Relaxed structures: Si

The crystal structure of Si at 10 GPa was changed from Pm-3m to R-3m, P21/m or diamond. The composition was held, and the atoms and the lattice relaxed at 10 GPa within each structure's symmetry.

Si (R-3m), at 10 GPa, relaxed in PBE (GPAW):
{"group": "R-3m", "cell": {"a": 3.484, "c": 8.558}, "sites": [["Si", "6c", 0, 0, 0.2499]]}

Si (C2/m), at 10 GPa, relaxed in PBE (GPAW):
{"group": "C2/m", "cell": {"a": 3.573, "b": 3.408, "c": 4.749, "beta": 90.01}, "sites": [["Si", "4i", 0.1028, 0, 0.25]]}

Si (Fd-3m), at 10 GPa, relaxed in PBE (GPAW):
{"group": "Fd-3m", "origin": 2, "cell": {"a": 5.309}, "sites": [["Si", "8b", 0.125, 0.125, 0.625]]}
